Relaxed structures: TaSi2

The amount of Ge in TaSi2 was varied, by putting it in place of one Si atom in cells of 27 and 9 atoms. In each cell the atoms and the lattice relaxed.

Ge substituting for Si in TaSi2 (P6422), 5.56% Ge, relaxed in PBEsol (VASP):
27
Lattice="-2.3841 -4.1349 6.5699 4.7726 0 6.5715 -2.3841 4.1349 6.5699" pbc="T T T"
Ta -1.204 -2.069 4.36
Si 1.157 -0.642 4.354
Si -1.141 0.659 4.38
Ge 0.001 -1.337 6.57
Ta 2.397 0.006 6.569
Si 0.001 1.343 6.57
Si -1.243 -3.473 8.752
Ta 1.207 -2.069 8.781
Si 3.633 -0.653 8.759
Si -1.154 -0.642 8.787
Si 1.144 0.659 8.761
Ta -1.193 2.066 8.76
Si 1.249 -3.483 10.949
Si -3.632 -0.66 10.95
Ta -1.188 -2.069 10.95
Si 1.142 -0.653 10.953
Si -1.139 0.662 10.958
Ta 1.192 2.067 10.952
Si 2.376 -2.828 13.132
Si 0.005 -1.32 13.141
Ta -2.383 -0.017 13.14
Ta 2.379 0.006 13.144
Si 2.386 2.815 13.141
Si 0.016 1.307 13.15
Ta 1.199 -2.068 15.33
Si -1.134 -0.66 15.331
Si 1.143 0.652 15.333

Ge substituting for Si in TaSi2 (P6422), 16.7% Ge, relaxed in PBEsol (VASP):
9
Lattice="4.791 0 0.004 -2.3955 4.1561 -0.002 0.0055 0 6.5837" pbc="T T T"
Si 0 1.328 0
Ge 2.396 2.808 0.002
Ta 0 4.151 0
Si 1.148 0.658 2.189
Ta -1.184 2.074 2.213
Si 1.238 3.515 2.22
Si 3.649 0.658 4.399
Ta 1.19 2.074 4.37
Si -1.232 3.515 4.364
